Nb2WMoO8 (Pmmm)

Nb2WMoO8 was built from Nb2WVO8 (Pmmm; itself made from NbO2 by substitution) by replacing V by Mo.

VASP relaxed the cell in PBEsol, with PBE PAW potentials (O, Nb_sv, Mo_sv, W_sv), a 520 eV cutoff, Gaussian smearing of 0.1 eV. A copy was also relaxed with the machine-learned potential PET-OMat-S.

Computing times, on virtual CPUs of a shared server
Method | k-points | One run
PBEsol (VASP) | 12×5×5 | 1.9 min on 4 CPUs
r2SCAN (VASP) | 12×5×5 | 4 min on 4 CPUs
PET-OMat-S | n/a | under 1 s on 1 CPU
One run is the wall time to compute the 12-atom cell from scratch, at fixed geometry with those k-points, plus any analysis of its bands, orbitals and charges, which differs between methods.

The density of states is a broadened average over interpolated bands, and can be 20% or more from the value at the Fermi level itself.

data_Nb2WMoO8
_symmetry_space_group_name_H-M 'Pmmm'
_symmetry_Int_Tables_number 47
_cell_length_a 2.789
_cell_length_b 6.962
_cell_length_c 6.984
_cell_angle_alpha 90
_cell_angle_beta 90
_cell_angle_gamma 90
loop_
_atom_site_label
_atom_site_fract_x
_atom_site_fract_y
_atom_site_fract_z
O1 0 0 0.2881
O2 0.5 0.2816 0.5
O3 0 0.5 0.2159
O4 0.5 0.2121 0
Mo1 0 0.5 0.5
Nb1 0 0 0
Nb2 0.5 0.5 0
W1 0.5 0 0.5

At 0 K, PET-OMat-S finds it unstable, with imaginary vibration at the zone centre (down to 95i cm⁻¹).

Property | Method and value
Formation energy (eV/atom) | PBEsol gives −2.300
Volume per atom (Å³) | PBEsol gives 11.30, PET-OMat-S gives 12.41
Bulk modulus (GPa) | PET-OMat-S gives 206
Density of states within 0.4 eV of E_F (states/eV per atom) | PBEsol gives 0.46

It has no band gap in PBEsol, and the states at the Fermi level are mainly Mo d, Nb d and W d.